Monoclinic W2MoGeSi5 from first principles

The starting structure is that of WSi2 (I4/mmm), with 1/6 of the Si replaced by Ge and 1/3 of the W replaced by Mo in one ordered arrangement.

Structure relaxed by PBE in the program Quantum ESPRESSO. Relaxed separately: the machine-learned potential PET-OMat-S.

Computing times, on virtual CPUs of a shared server
Method | k-points | One run
PBE (Quantum ESPRESSO) | 9×9×5 | 2.5 min on 8 CPUs
PET-OMat-S | n/a | under 1 s on 1 CPU
One run is the wall time to compute the 9-atom cell from scratch, at fixed geometry with those k-points, plus any analysis of its bands, orbitals and charges, which differs between methods.

The density of states is a broadened average over interpolated bands, and can be 20% or more from the value at the Fermi level itself. The orbitals' densities at the program's own Fermi level add up to more than the PBE density of states. Two such values in three are over 10% too low, and some by half.

Property | PBE | PET-OMat-S
Formation energy (eV/atom) | −0.306 | −0.301
Volume per atom (Å³) | 13.93 | 13.92
Bulk modulus (GPa) | n/a | 202
Density of states at E_F (states/eV per atom) | 0.10 | n/a

It has no band gap in PBE, and the states at the Fermi level are mainly W d and Mo d.

At 0 K, PET-OMat-S finds no imaginary vibration in a supercell of 72 atoms.

The crystal is monoclinic (Cm). Its primitive cell in fractional coordinates:
a, b, c = 4.584, 4.584, 7.946 Å; α, β, γ = 115.59°, 115.59°, 60.09°
Si 0.3357 0.3357 0.9997
Si 0.667 0.667 0.0051
Si 0.9974 0.9974 0.6664
Si 0.0028 0.0028 0.334
Si 0.3286 0.3286 0.329
Ge 0.6657 0.6657 0.6659
Mo 0.6674 0.6674 0.3311
W 0.0033 0.0033 0.0029
W 0.3322 0.3322 0.666